Relaxed structures: Zn3SbI3

In Zn3SbI3, every Zn atom was replaced by Ni or Cd. Each began in the structure of Zn3SbI3, and the atoms and the lattice relaxed within its symmetry.

Zn3SbI3 (Pm), relaxed in SG4 (VASP):
{"group": "Pm", "cell": {"a": 7.146, "b": 4.366, "c": 7.484, "beta": 90.41}, "sites": [["I", "1a", 0.3624, 0, 0.0529], ["I", "1b", 0.3512, 0.5, 0.5533], ["I", "1b", 0.8802, 0.5, 0.1973], ["Sb", "1a", 0.8539, 0, 0.6914], ["Zn", "1a", 0.4992, 0, 0.7309], ["Zn", "1a", 0.9999, 0, 0.0024], ["Zn", "1b", 0.9663, 0.5, 0.5558]]}

Zn3SbI3 (Pm), relaxed in optB88-vdW (SIESTA):
{"group": "Pm", "cell": {"a": 7.224, "b": 4.47, "c": 7.542, "beta": 90.04}, "sites": [["I", "1a", 0.3658, 0, 0.0686], ["I", "1b", 0.3583, 0.5, 0.546], ["I", "1b", 0.8594, 0.5, 0.1924], ["Sb", "1a", 0.8593, 0, 0.6879], ["Zn", "1a", 0.0001, 0, 0.0024], ["Zn", "1a", 0.5034, 0, 0.7361], ["Zn", "1b", 0.9668, 0.5, 0.5506]]}

Ni3SbI3 (Pm), relaxed in PBEsol (VASP):
{"group": "Pm", "cell": {"a": 6.457, "b": 3.993, "c": 6.557, "beta": 99.03}, "sites": [["I", "1a", 0.3131, 0, 0.0702], ["I", "1b", 0.4079, 0.5, 0.5894], ["I", "1b", 0.7789, 0.5, 0.1609], ["Ni", "1a", 0.5622, 0, 0.7951], ["Ni", "1a", 0.9309, 0, 0.0271], ["Ni", "1b", 0.0227, 0.5, 0.4873], ["Sb", "1a", 0.8974, 0, 0.6539]]}

Ni3SbI3 (Pm), relaxed in optB88-vdW (SIESTA):
{"group": "Pm", "cell": {"a": 6.574, "b": 4.131, "c": 6.735, "beta": 96.52}, "sites": [["I", "1a", 0.3089, 0, 0.0745], ["I", "1b", 0.4104, 0.5, 0.5904], ["I", "1b", 0.7799, 0.5, 0.1706], ["Ni", "1a", 0.5634, 0, 0.7916], ["Ni", "1a", 0.9226, 0, 0.0166], ["Ni", "1b", 0.0254, 0.5, 0.4885], ["Sb", "1a", 0.9025, 0, 0.6518]]}

Cd3SbI3 (Pm), relaxed in PBEsol (VASP):
{"group": "Pm", "cell": {"a": 7.577, "b": 4.704, "c": 7.891, "beta": 91.55}, "sites": [["Cd", "1a", 0.0057, 0, 0.9967], ["Cd", "1a", 0.4998, 0, 0.7401], ["Cd", "1b", 0.9583, 0.5, 0.5489], ["I", "1a", 0.3696, 0, 0.0692], ["I", "1b", 0.3481, 0.5, 0.5611], ["I", "1b", 0.8795, 0.5, 0.1851], ["Sb", "1a", 0.8521, 0, 0.6828]]}

Cd3SbI3 (Pm), relaxed in SG4 (VASP):
{"group": "Pm", "cell": {"a": 7.625, "b": 4.717, "c": 7.943, "beta": 91.68}, "sites": [["Cd", "1a", 0.0065, 0, 0.993], ["Cd", "1a", 0.4997, 0, 0.7408], ["Cd", "1b", 0.956, 0.5, 0.5496], ["I", "1a", 0.3681, 0, 0.066], ["I", "1b", 0.3446, 0.5, 0.5677], ["I", "1b", 0.8884, 0.5, 0.1849], ["Sb", "1a", 0.8499, 0, 0.6819]]}

Cd3SbI3 (Pm), relaxed in optB88-vdW (SIESTA):
{"group": "Pm", "cell": {"a": 7.549, "b": 4.808, "c": 7.802, "beta": 90.76}, "sites": [["Cd", "1a", 0.0061, 0, 0.0031], ["Cd", "1a", 0.5047, 0, 0.2498], ["Cd", "1b", 0.9648, 0.5, 0.4648], ["I", "1a", 0.3677, 0, 0.9034], ["I", "1b", 0.3645, 0.5, 0.4458], ["I", "1b", 0.8418, 0.5, 0.8246], ["Sb", "1a", 0.8635, 0, 0.3245]]}

Ni3SbI3 (Pm), held on the lattice of Zn3SbI3, spin-polarized, relaxed in r2SCAN (VASP):
{"group": "Pm", "cell": {"a": 7.208, "b": 4.408, "c": 7.549, "beta": 90.29}, "sites": [["I", "1a", 0.3533, 0, 0.0151], ["I", "1b", 0.3375, 0.5, 0.571], ["I", "1b", 0.9011, 0.5, 0.2015], ["Ni", "1a", 0.4934, 0, 0.7026], ["Ni", "1a", 0.9944, 0, 0.0268], ["Ni", "1b", 0.9732, 0.5, 0.5571], ["Sb", "1a", 0.8603, 0, 0.7098]]}

Ni3SbI3 (Pm), held on the lattice of Zn3SbI3, spin-polarized, relaxed in PBEsol (VASP) (doubtful):
{"group": "Pm", "cell": {"a": 7.133, "b": 4.365, "c": 7.462, "beta": 90.29}, "sites": [["I", "1a", 0.325, 0, 0.0013], ["I", "1b", 0.3566, 0.5, 0.5805], ["I", "1b", 0.9062, 0.5, 0.2122], ["Ni", "1a", 0.4984, 0, 0.7093], ["Ni", "1a", 0.9797, 0, 0.0257], ["Ni", "1b", 0.9892, 0.5, 0.5515], ["Sb", "1a", 0.858, 0, 0.7033]]}
